Relaxed structures: FePI

A uniaxial stress strained FePI along [010]. Positive strain is tensile. Indices refer to the conventional cell of the ordered crystal (Pmn21). The atoms and the rest of the lattice relaxed, so that the only stress is the imposed one.

FePI (Pmn21), relaxed in PBEsol+U (VASP):
{"group": "Pmn2_1", "cell": {"a": 3.601, "b": 4.975, "c": 5.859}, "sites": [["Fe", "2a", 0, 0.7894, 0.0089], ["I", "2a", 0, 0.549, 0.6299], ["P", "2a", 0, 0.9823, 0.3612]]}

FePI (Pmn21), relaxed in revPBE (SIESTA):
{"group": "Pmn2_1", "cell": {"a": 3.564, "b": 5.394, "c": 5.977}, "sites": [["Fe", "2a", 0, 0.8127, 0.0118], ["I", "2a", 0, 0.5378, 0.6375], ["P", "2a", 0, 0.0021, 0.3507]]}

FePI (Pmn21), -2% uniaxial strain along [010], relaxed in PBEsol (GPAW) (doubtful):
{"group": "Pmn2_1", "cell": {"a": 3.571, "b": 5.002, "c": 5.872}, "sites": [["Fe", "2a", 0, 0.7992, 0.0101], ["I", "2a", 0, 0.5387, 0.6354], ["P", "2a", 0, 0.9933, 0.3544]]}

FePI (Pmn21), -2% uniaxial strain along [010], relaxed in PBEsol+U (VASP):
{"group": "Pmn2_1", "cell": {"a": 3.625, "b": 4.877, "c": 5.87}, "sites": [["Fe", "2a", 0, 0.7875, 0.0085], ["I", "2a", 0, 0.5469, 0.6305], ["P", "2a", 0, 0.9811, 0.3611]]}

FePI (Pmn21), -2% uniaxial strain along [010], relaxed in r2SCAN (VASP):
{"group": "Pmn2_1", "cell": {"a": 3.593, "b": 5.087, "c": 5.91}, "sites": [["Fe", "2a", 0, 0.8014, 0.0097], ["I", "2a", 0, 0.5401, 0.6345], ["P", "2a", 0, 0.9917, 0.3558]]}

FePI (Pmn21), -2% uniaxial strain along [010], relaxed in revPBE (SIESTA):
{"group": "Pmn2_1", "cell": {"a": 3.587, "b": 5.286, "c": 5.994}, "sites": [["Fe", "2a", 0, 0.8112, 0.0115], ["I", "2a", 0, 0.5365, 0.6374], ["P", "2a", 0, 0.9999, 0.3511]]}

FePI (Pmn21), -1% uniaxial strain along [010], relaxed in PBEsol (GPAW) (doubtful):
{"group": "Pmn2_1", "cell": {"a": 3.557, "b": 5.054, "c": 5.866}, "sites": [["Fe", "2a", 0, 0.8001, 0.0104], ["I", "2a", 0, 0.5395, 0.6354], ["P", "2a", 0, 0.9944, 0.3542]]}

FePI (Pmn21), -1% uniaxial strain along [010], relaxed in PBEsol+U (VASP):
{"group": "Pmn2_1", "cell": {"a": 3.612, "b": 4.927, "c": 5.865}, "sites": [["Fe", "2a", 0, 0.7884, 0.0087], ["I", "2a", 0, 0.548, 0.6302], ["P", "2a", 0, 0.9816, 0.3611]]}

FePI (Pmn21), -1% uniaxial strain along [010], relaxed in r2SCAN (VASP):
{"group": "Pmn2_1", "cell": {"a": 3.581, "b": 5.139, "c": 5.906}, "sites": [["Fe", "2a", 0, 0.8028, 0.0099], ["I", "2a", 0, 0.5406, 0.6347], ["P", "2a", 0, 0.9931, 0.3554]]}

FePI (Pmn21), -1% uniaxial strain along [010], relaxed in revPBE (SIESTA):
{"group": "Pmn2_1", "cell": {"a": 3.574, "b": 5.34, "c": 5.984}, "sites": [["Fe", "2a", 0, 0.8117, 0.0117], ["I", "2a", 0, 0.5372, 0.6374], ["P", "2a", 0, 0.001, 0.3509]]}

FePI (Pmn21), +1% uniaxial strain along [010], relaxed in PBEsol (GPAW) (doubtful):
{"group": "Pmn2_1", "cell": {"a": 3.529, "b": 5.156, "c": 5.854}, "sites": [["Fe", "2a", 0, 0.802, 0.0109], ["I", "2a", 0, 0.541, 0.6355], ["P", "2a", 0, 0.9968, 0.3536]]}

FePI (Pmn21), +1% uniaxial strain along [010], relaxed in PBEsol+U (VASP):
{"group": "Pmn2_1", "cell": {"a": 3.588, "b": 5.027, "c": 5.853}, "sites": [["Fe", "2a", 0, 0.7904, 0.0092], ["I", "2a", 0, 0.5502, 0.6297], ["P", "2a", 0, 0.983, 0.3612]]}

FePI (Pmn21), +1% uniaxial strain along [010], relaxed in r2SCAN (VASP):
{"group": "Pmn2_1", "cell": {"a": 3.558, "b": 5.243, "c": 5.897}, "sites": [["Fe", "2a", 0, 0.8055, 0.0103], ["I", "2a", 0, 0.5416, 0.6351], ["P", "2a", 0, 0.9958, 0.3546]]}

FePI (Pmn21), +1% uniaxial strain along [010], relaxed in revPBE (SIESTA):
{"group": "Pmn2_1", "cell": {"a": 3.555, "b": 5.448, "c": 5.968}, "sites": [["Fe", "2a", 0, 0.8134, 0.0121], ["I", "2a", 0, 0.5379, 0.6375], ["P", "2a", 0, 0.0035, 0.3503]]}

FePI (Pmn21), +2% uniaxial strain along [010], relaxed in PBEsol (GPAW) (doubtful):
{"group": "Pmn2_1", "cell": {"a": 3.517, "b": 5.207, "c": 5.847}, "sites": [["Fe", "2a", 0, 0.8029, 0.0112], ["I", "2a", 0, 0.5418, 0.6355], ["P", "2a", 0, 0.9979, 0.3533]]}

FePI (Pmn21), +2% uniaxial strain along [010], relaxed in PBEsol+U (VASP):
{"group": "Pmn2_1", "cell": {"a": 3.575, "b": 5.076, "c": 5.848}, "sites": [["Fe", "2a", 0, 0.7915, 0.0094], ["I", "2a", 0, 0.5513, 0.6296], ["P", "2a", 0, 0.9838, 0.361]]}

FePI (Pmn21), +2% uniaxial strain along [010], relaxed in r2SCAN (VASP):
{"group": "Pmn2_1", "cell": {"a": 3.548, "b": 5.295, "c": 5.892}, "sites": [["Fe", "2a", 0, 0.8068, 0.0105], ["I", "2a", 0, 0.5422, 0.6353], ["P", "2a", 0, 0.9972, 0.3542]]}

FePI (Pmn21), +2% uniaxial strain along [010], relaxed in revPBE (SIESTA):
{"group": "Pmn2_1", "cell": {"a": 3.545, "b": 5.502, "c": 5.959}, "sites": [["Fe", "2a", 0, 0.814, 0.0124], ["I", "2a", 0, 0.5386, 0.6375], ["P", "2a", 0, 0.0047, 0.3501]]}

FePI (Pmn21), +2% uniaxial strain along [010], other dimensions held, relaxed in PBEsol (GPAW) (doubtful):
{"group": "Pmn2_1", "cell": {"a": 3.543, "b": 5.207, "c": 5.86}, "sites": [["Fe", "2a", 0, 0.8033, 0.0112], ["I", "2a", 0, 0.5399, 0.6358], ["P", "2a", 0, 0.9987, 0.353]]}

FePI (Pmn21), +2% uniaxial strain along [010], other dimensions held, relaxed in PBEsol+U (VASP):
{"group": "Pmn2_1", "cell": {"a": 3.601, "b": 5.076, "c": 5.858}, "sites": [["Fe", "2a", 0, 0.7916, 0.0094], ["I", "2a", 0, 0.5508, 0.6294], ["P", "2a", 0, 0.9839, 0.3612]]}

FePI (Pmn21), +2% uniaxial strain along [010], other dimensions held, relaxed in r2SCAN (VASP):
{"group": "Pmn2_1", "cell": {"a": 3.569, "b": 5.295, "c": 5.902}, "sites": [["Fe", "2a", 0, 0.8071, 0.0105], ["I", "2a", 0, 0.5407, 0.6355], ["P", "2a", 0, 0.9977, 0.3539]]}

FePI (Pmn21), +2% uniaxial strain along [010], other dimensions held, relaxed in revPBE (SIESTA):
{"group": "Pmn2_1", "cell": {"a": 3.564, "b": 5.502, "c": 5.977}, "sites": [["Fe", "2a", 0, 0.8151, 0.0123], ["I", "2a", 0, 0.537, 0.6379], ["P", "2a", 0, 0.005, 0.3498]]}
